Relaxed structures: PdNi5

In PdNi5, every Pd atom was replaced by Fe, Co, In or Pt. Each began in the structure of PdNi5, and the atoms and the lattice relaxed within its symmetry.

FeNi5 (P-62m), held on the lattice of PdNi5, spin-polarized, relaxed in PBEsol (VASP):
{"group": "P-62m", "cell": {"a": 4.351, "c": 4.092}, "sites": [["Fe", "1a", 0, 0, 0], ["Ni", "2c", "1/3", "2/3", 0], ["Ni", "3g", 0, 0.3376, 0.5]]}
